Relaxed structures: LiTiS2

The amount of Br in LiTiS2 was varied, by putting it in place of one S atom in cells of 64, 36 and 16 atoms. In each cell the atoms and the lattice relaxed.

LiTiS2 (R-3m), relaxed in HSE06:
{"group": "R-3m", "cell": {"a": 3.426, "c": 18.415}, "sites": [["Li", "3a", 0, 0, 0], ["S", "6c", 0, 0, 0.2455], ["Ti", "3b", 0, 0, 0.5]]}

Br substituting for S in LiTiS2 (R-3m), 3.12% Br, relaxed in r2SCAN:
{"group": "R3m", "cell": {"a": 13.907, "c": 18.414}, "sites": [["Br", "3a", 0, 0, 0.7489], ["Li", "3a", 0, 0, 0.5024], ["Li", "9b", 0.0825, 0.165, 0.1654], ["Li", "9b", 0.1679, 0.3359, 0.8329], ["Li", "9b", 0.1741, 0.0871, 0.8352], ["Li", "18c", 0.0861, 0.416, 0.1678], ["S", "3a", 0, 0, 0.2531], ["S", "9b", 0.0833, 0.1665, 0.9191], ["S", "9b", 0.0836, 0.1673, 0.4136], ["S", "9b", 0.1642, 0.0821, 0.5924], ["S", "9b", 0.166, 0.083, 0.0764], ["S", "9b", 0.1677, 0.3354, 0.0803], ["S", "9b", 0.1702, 0.3405, 0.5853], ["S", "18c", 0.0001, 0.2484, 0.2548], ["S", "18c", 0.0012, 0.2526, 0.7449], ["Ti", "3a", 0, 0, 0.9991], ["Ti", "9b", 0.0955, 0.191, 0.6629], ["Ti", "9b", 0.1604, 0.0802, 0.3341], ["Ti", "9b", 0.167, 0.334, 0.3335], ["Ti", "18c", 0.0092, 0.2538, 0.9997]]}

Br substituting for S in LiTiS2 (R-3m), 3.12% Br, relaxed in PBEsol:
{"group": "R3m", "cell": {"a": 13.667, "c": 18.317}, "sites": [["Br", "3a", 0, 0, 0.9971], ["Li", "3a", 0, 0, 0.7532], ["Li", "9b", 0.0823, 0.1646, 0.4152], ["Li", "9b", 0.1679, 0.3357, 0.0826], ["Li", "9b", 0.1734, 0.0867, 0.0842], ["Li", "18c", 0.087, 0.4166, 0.4186], ["S", "3a", 0, 0, 0.5031], ["S", "9b", 0.0832, 0.1663, 0.6648], ["S", "9b", 0.0833, 0.1665, 0.168], ["S", "9b", 0.1647, 0.0824, 0.8426], ["S", "9b", 0.1658, 0.0829, 0.3273], ["S", "9b", 0.1675, 0.3349, 0.3308], ["S", "9b", 0.1706, 0.3413, 0.8344], ["S", "18c", 0.0008, 0.253, 0.9957], ["S", "18c", 0.0854, 0.4184, 0.1704], ["Ti", "3a", 0, 0, 0.2488], ["Ti", "9b", 0.0037, 0.5019, 0.2502], ["Ti", "9b", 0.0958, 0.1917, 0.9134], ["Ti", "9b", 0.1626, 0.0813, 0.5841], ["Ti", "18c", 0.0079, 0.2529, 0.2495]]}

Br substituting for S in LiTiS2 (R-3m), 3.12% Br, relaxed in HSE06 (doubtful: the cells may differ in a second way, such as a distortion that only some of them made, so their differences needn't come from the stated change):
{"group": "R3m", "cell": {"a": 13.826, "c": 18.429}, "sites": [["Br", "3a", 0, 0, 0.9992], ["Li", "3a", 0, 0, 0.7429], ["Li", "9b", 0.0835, 0.1669, 0.418], ["Li", "9b", 0.1686, 0.3372, 0.0845], ["Li", "9b", 0.1803, 0.0901, 0.083], ["Li", "18c", 0.0012, 0.2504, 0.7513], ["S", "3a", 0, 0, 0.503], ["S", "9b", 0.0817, 0.1633, 0.1676], ["S", "9b", 0.0855, 0.171, 0.6612], ["S", "9b", 0.1592, 0.0796, 0.8373], ["S", "9b", 0.1646, 0.0823, 0.3261], ["S", "9b", 0.1694, 0.3389, 0.3335], ["S", "9b", 0.1706, 0.3412, 0.8373], ["S", "18c", 0.0019, 0.2499, 0.5076], ["S", "18c", 0.0033, 0.2539, 0.9945], ["Ti", "3a", 0, 0, 0.2503], ["Ti", "9b", 0.0932, 0.1865, 0.9109], ["Ti", "9b", 0.157, 0.0785, 0.5853], ["Ti", "9b", 0.1787, 0.3573, 0.5837], ["Ti", "18c", 0.0198, 0.2546, 0.2498]]}

Br substituting for S in LiTiS2 (R-3m), 5.56% Br, relaxed in r2SCAN:
36
Lattice="-3.4791 -4.0181 -6.1566 1.7403 5.022 -6.1566 6.9595 -4.018 -6.1573" pbc="T T T"
Ti 3.48 -3.689 -15.455
S 5.226 -2.991 -13.941
Li -0.012 -1.963 -12.293
Li 3.521 -1.968 -12.298
Li 5.205 0.948 -12.298
Li 6.939 -1.997 -12.21
S 1.742 -6.947 -10.809
S 0.061 -4.053 -10.796
S 3.408 -4.062 -10.809
S 1.74 -0.995 -10.693
S 0.005 2.006 -10.699
S 3.471 2.004 -10.693
S -1.749 -1.018 -10.581
S 5.228 -1.009 -10.591
Ti 0.016 -6.017 -9.26
Ti 3.466 -6.019 -9.259
Ti -1.459 -3.176 -9.286
Ti 4.935 -3.178 -9.298
Ti 1.74 -3.032 -9.26
Ti 0.062 0.043 -9.232
Ti 3.421 0.034 -9.235
Ti 1.733 2.938 -9.232
S 1.74 -5.022 -7.805
S 5.203 -5.039 -7.784
S 0.023 -2.013 -7.784
S 3.451 -2.021 -7.797
S 5.216 1.035 -7.797
Br 6.972 -2.016 -7.748
S 1.737 1.006 -7.728
Li 0.003 -4.02 -6.179
Li 5.119 -0.947 -6.222
Li 1.693 -1.016 -6.137
Li -1.578 -0.928 -6.064
Li 1.755 4.844 -6.064
S 0.006 0.015 -4.424
S 1.754 -1.022 -1.628

Br substituting for S in LiTiS2 (R-3m), 5.56% Br, relaxed in PBEsol:
36
Lattice="-3.4224 -3.9502 -6.1199 1.7098 4.939 -6.1199 6.8404 -3.9493 -6.118" pbc="T T T"
Ti 3.417 -3.625 -15.363
S 5.134 -2.937 -13.841
Li 6.82 -1.962 -12.161
Li -0.019 -1.927 -12.211
Li 3.456 -1.934 -12.216
Li 5.114 0.936 -12.216
S 1.713 -6.819 -10.764
S 0.064 -3.988 -10.75
S 3.34 -4 -10.764
S 1.709 -0.983 -10.633
S -0.003 1.977 -10.643
S 3.416 1.974 -10.633
S -1.729 -1.008 -10.526
S 5.144 -0.994 -10.536
Ti 0.034 -5.903 -9.202
Ti 3.385 -5.905 -9.196
Ti -1.434 -3.123 -9.228
Ti 4.849 -3.122 -9.243
Ti 1.708 -3.004 -9.202
Ti 0.046 0.036 -9.178
Ti 3.373 0.028 -9.178
Ti 1.702 2.905 -9.178
S 5.112 -4.953 -7.721
S 1.707 -4.936 -7.722
S 0.024 -1.978 -7.723
S 3.383 -1.989 -7.734
Br 6.853 -1.981 -7.732
S 1.706 0.991 -7.676
S 5.125 1.028 -7.734
Li 5.031 -0.929 -6.213
Li -0.002 -3.949 -6.125
Li 1.66 -0.996 -6.092
Li -1.55 -0.915 -6.018
Li 1.728 4.763 -6.018
S 0.01 0.025 -4.407
S 1.726 -1.008 -1.603

Br substituting for S in LiTiS2 (R-3m), 12.5% Br, relaxed in r2SCAN:
{"group": "R3m", "cell": {"a": 7.023, "c": 18.519}, "sites": [["Br", "3a", 0, 0, 0.755], ["Li", "3a", 0, 0, 0.9973], ["Li", "9b", 0.1689, 0.3377, 0.3282], ["S", "3a", 0, 0, 0.2594], ["S", "9b", 0.1674, 0.3349, 0.0882], ["S", "9b", 0.1678, 0.3356, 0.5752], ["Ti", "3a", 0, 0, 0.5028], ["Ti", "9b", 0.1927, 0.3854, 0.8369]]}

Br substituting for S in LiTiS2 (R-3m), 12.5% Br, relaxed in PBEsol:
{"group": "R3m", "cell": {"a": 6.913, "c": 18.345}, "sites": [["Br", "3a", 0, 0, 0.7564], ["Li", "3a", 0, 0, 0.999], ["Li", "9b", 0.1692, 0.3384, 0.3278], ["S", "3a", 0, 0, 0.2592], ["S", "9b", 0.1677, 0.3354, 0.0871], ["S", "9b", 0.1688, 0.3376, 0.5759], ["Ti", "3a", 0, 0, 0.5026], ["Ti", "9b", 0.191, 0.382, 0.8368]]}

Br substituting for S in LiTiS2 (R-3m), 12.5% Br, relaxed in HSE06:
{"group": "R3m", "cell": {"a": 6.977, "c": 18.504}, "sites": [["Br", "3a", 0, 0, 0.7563], ["Li", "3a", 0, 0, 0.9979], ["Li", "9b", 0.1699, 0.3397, 0.3278], ["S", "3a", 0, 0, 0.2604], ["S", "9b", 0.1674, 0.3347, 0.5747], ["S", "9b", 0.1684, 0.3367, 0.0881], ["Ti", "3a", 0, 0, 0.5034], ["Ti", "9b", 0.1953, 0.3906, 0.8368]]}
